Computed properties of TiTaV2O8 (P2/m)

This crystal was built from TiV3O8 (P2/m; itself made from VO2 by substitution) by replacing 33.3% of the V by Ta in an ordered pattern.

How was it computed?
Structure relaxed by PBEsol in the program VASP. Also run on that structure: r2SCAN (VASP). Relaxed separately: the machine-learned potential PET-OMat-S.

Computing times, on virtual CPUs of a shared server
Method | k-points | One run
PBEsol (VASP) | 7×11×3 | 3.4 min on 8 CPUs
r2SCAN (VASP) | 7×11×3 | 8 min on 8 CPUs
PET-OMat-S | n/a | under 1 s on 1 CPU
One run is the wall time to compute the 12-atom cell from scratch, at fixed geometry with those k-points, plus any analysis of its bands, orbitals and charges, which differs between methods.

A machine-learned potential finds that this structure, once disturbed, distorts and gains at least 14 meV per atom. The density of states is a broadened average over interpolated bands, and can be 20% or more from the value at the Fermi level itself. PBEsol often misses the gap of magnetic compounds like this one. The spins were started parallel, and another order may lie lower.

Where are the atoms?
data_TiTaV2O8
_symmetry_space_group_name_H-M 'P2/m'
_symmetry_Int_Tables_number 10
_cell_length_a 4.617
_cell_length_b 2.954
_cell_length_c 9.229
_cell_angle_alpha 90
_cell_angle_beta 90.48
_cell_angle_gamma 90
loop_
_atom_site_label
_atom_site_fract_x
_atom_site_fract_y
_atom_site_fract_z
O1 0.3036 0 0.1534
O2 0.307 0 0.6514
O3 0.798 0.5 0.1004
O4 0.1949 0.5 0.4019
Ti1 0 0 0.5
Ta1 0 0 0
V1 0.4906 0.5 0.2629

What does the calculation predict?
Formation energy (eV/atom): PBEsol gives −2.724
Spin moment per atom (μB): PBEsol gives 0.25, r2SCAN gives 0.25
Volume per atom (Å³): PBEsol gives 10.49, PET-OMat-S gives 11.03
Density of states within 0.4 eV of E_F (states/eV per atom): PBEsol gives 0.48, r2SCAN gives 0.41

It has no band gap in PBEsol, and the states at the Fermi level are mainly V d.

What is known of its stability?
At 0 K, PET-OMat-S finds it unstable against strain.